Relaxed structures: Ru2ClBr5

A uniaxial stress strained Ru2ClBr5 along [100]. Positive strain is tensile. Indices refer to the conventional cell of the ordered crystal (Amm2). On the hexagonal axes of the simpler crystal in which Cl and Br aren't told apart, [100] is of the type <0001>. The atoms and the rest of the lattice relaxed, so that the only stress is the imposed one.

Ru2ClBr5 (Amm2), -0.5% uniaxial strain along [100], relaxed in PBE+D3(BJ) (VASP):
{"group": "Amm2", "cell": {"a": 5.765, "b": 11.104, "c": 6.328}, "sites": [["Br", "2b", 0.5, 0, 0.6835], ["Br", "4d", 0, 0.1591, 0.8393], ["Br", "4e", 0.5, 0.1576, 0.1663], ["Cl", "2a", 0, 0, 0.3007], ["Ru", "4c", 0.2482, 0, 0.0023]]}

Ru2ClBr5 (Amm2), -1% uniaxial strain along [100], relaxed in PBE+D3(BJ) (VASP):
{"group": "Amm2", "cell": {"a": 5.736, "b": 11.119, "c": 6.335}, "sites": [["Br", "2b", 0.5, 0, 0.6831], ["Br", "4d", 0, 0.1592, 0.8391], ["Br", "4e", 0.5, 0.1576, 0.1666], ["Cl", "2a", 0, 0, 0.301], ["Ru", "4c", 0.2483, 0, 0.0023]]}

Ru2ClBr5 (Amm2), -1.5% uniaxial strain along [100], relaxed in PBE+D3(BJ) (VASP):
{"group": "Amm2", "cell": {"a": 5.708, "b": 11.135, "c": 6.342}, "sites": [["Br", "2b", 0.5, 0, 0.6827], ["Br", "4d", 0, 0.1593, 0.839], ["Br", "4e", 0.5, 0.1577, 0.1668], ["Cl", "2a", 0, 0, 0.3012], ["Ru", "4c", 0.2483, 0, 0.0023]]}

Ru2ClBr5 (Amm2), -1.5% uniaxial strain along [100], other dimensions held, relaxed in PBE+D3(BJ) (VASP):
{"group": "Amm2", "cell": {"a": 5.708, "b": 11.09, "c": 6.322}, "sites": [["Br", "2b", 0.5, 0, 0.6819], ["Br", "4d", 0, 0.1599, 0.8385], ["Br", "4e", 0.5, 0.1583, 0.1672], ["Cl", "2a", 0, 0, 0.3022], ["Ru", "4c", 0.2483, 0, 0.0023]]}
